Relaxed structures: In5Ga3Se5S3

The amount of Cd in In5Ga3Se5S3 was varied, by putting it in place of one In atom (site 3 of 5) in cells of 32 and 16 atoms. In each cell the atoms and the lattice relaxed.

In5Ga3Se5S3 (Cm), relaxed in rev-vdW-DF2 (VASP):
{"group": "Cm", "cell": {"a": 33.575, "b": 3.885, "c": 6.727, "beta": 101.1}, "sites": [["Ga", "2a", 0.0819, 0.5, 0.2546], ["Ga", "2a", 0.0827, 0, 0.7442], ["Ga", "2a", 0.3328, 0, 0.6753], ["In", "2a", 0.162, 0.5, 0.3254], ["In", "2a", 0.1627, 0, 0.8279], ["In", "2a", 0.3359, 0.5, 0.1652], ["In", "2a", 0.4134, 0, 0.7527], ["In", "2a", 0.4203, 0.5, 0.2473], ["S", "2a", 0.0523, 0, 0.3887], ["S", "2a", 0.1987, 0.5, 0.0299], ["S", "2a", 0.4553, 0, 0.1124], ["Se", "2a", 0.0482, 0.5, 0.8821], ["Se", "2a", 0.2043, 0, 0.5318], ["Se", "2a", 0.2941, 0, 0.9527], ["Se", "2a", 0.2985, 0.5, 0.4802], ["Se", "2a", 0.4566, 0.5, 0.6296]]}

Cd substituting for In (site 3 of 5) in In5Ga3Se5S3 (Cm), 10% Cd, spin-polarized, relaxed in r2SCAN+D3(BJ) (VASP):
32
Lattice="-1.2745 3.877 6.5981 1.2878 3.8736 -6.5934 -16.4586 1.9094 0.0153" pbc="T T T"
In -4.285 3.871 -5.445
Ga -1.724 3.872 -4.893
Se -14.206 5.793 -4.125
Se -6.02 3.877 -3.483
Se -9.217 5.783 -3.177
S -1.203 3.868 -2.559
In -4.912 1.933 -2.129
In -4.898 5.809 -2.125
Ga -2.329 1.934 -1.667
Ga -2.318 5.808 -1.664
Cd -13.571 5.788 -1.606
In -10.883 5.784 -1.103
S -14.859 3.826 -0.71
S -14.851 7.756 -0.709
S -6.482 1.937 -0.17
S -6.471 5.812 -0.167
Se -9.75 3.85 0.301
Se -9.745 7.716 0.301
Se -1.722 1.932 0.777
Se -1.715 5.808 0.781
In -5.566 3.871 1.15
In -13.959 3.821 1.616
In -13.955 7.762 1.618
Ga -3.005 3.873 1.701
Ga -11.373 3.834 2.131
Ga -11.368 7.739 2.13
Se -15.453 5.794 2.478
Se -7.301 3.873 3.112
Se -10.527 5.786 3.405
S -2.486 3.871 4.035
In -14.843 5.792 5.005
In -12.124 5.788 5.512

Cd substituting for In (site 3 of 5) in In5Ga3Se5S3 (Cm), 10% Cd, spin-polarized, relaxed in rev-vdW-DF2 (VASP):
32
Lattice="-1.2802 3.907 6.6506 1.2958 3.8983 -6.6423 -16.4517 1.918 0.0345" pbc="T T T"
In -4.291 3.895 -5.483
Ga -1.709 3.891 -4.929
Se -14.229 5.832 -4.142
Se -6.056 3.904 -3.51
Se -9.165 5.82 -3.172
S -1.169 3.891 -2.576
In -4.923 1.945 -2.145
In -4.908 5.849 -2.138
Ga -2.318 1.945 -1.676
Ga -2.307 5.846 -1.672
Cd -13.59 5.824 -1.602
In -10.892 5.82 -1.099
S -14.883 3.847 -0.692
S -14.871 7.808 -0.69
S -6.515 1.95 -0.172
S -6.503 5.853 -0.168
Se -9.703 3.877 0.317
Se -9.699 7.76 0.319
Se -1.682 1.941 0.79
Se -1.674 5.844 0.795
In -5.581 3.898 1.162
In -13.953 3.845 1.65
Ga -2.998 3.895 1.715
In -13.948 7.819 1.655
Ga -11.345 3.858 2.162
Ga -11.338 7.795 2.168
Se -15.475 5.835 2.513
Se -7.344 3.902 3.135
Se -10.483 5.824 3.457
S -2.459 3.897 4.069
In -14.85 5.832 5.064
In -12.11 5.828 5.578

Cd substituting for In (site 3 of 5) in In5Ga3Se5S3 (Cm), 20% Cd, relaxed in r2SCAN+D3(BJ) (VASP):
16
Lattice="0 3.9051 0 -1.3198 0 6.6263 16.3659 -1.9526 -0.129" pbc="T T T"
Se 6.601 1.953 0.289
Se 14.669 0 0.65
In 10.83 1.953 1.014
In 2.446 1.953 1.621
Ga 13.389 1.953 1.575
Ga 5.008 1.953 2.154
Se 0.973 0 2.455
Se 9.092 1.953 2.985
Se 5.88 0 3.42
S 13.879 1.953 3.922
In 10.184 0 4.355
Ga 12.766 0 4.817
Cd 1.493 0 4.982
In 4.224 0 5.495
S 0.326 1.953 5.925
S 8.609 0 6.319

Cd substituting for In (site 3 of 5) in In5Ga3Se5S3 (Cm), 20% Cd, relaxed in rev-vdW-DF2 (VASP):
16
Lattice="0 3.9353 0 -1.3365 0 6.6754 16.3641 -1.9676 -0.1714" pbc="T T T"
Se 6.649 1.968 0.257
Se 14.695 0 0.654
In 10.802 1.968 1.005
In 2.454 1.968 1.607
Ga 13.38 1.968 1.577
Ga 5.037 1.968 2.137
Se 0.95 0 2.44
Se 9.038 1.968 2.989
Se 5.92 0 3.423
S 13.889 1.968 3.942
In 10.151 0 4.373
Ga 12.755 0 4.845
Cd 1.457 0 4.992
In 4.213 0 5.501
S 0.285 1.968 5.946
S 8.547 0 6.344
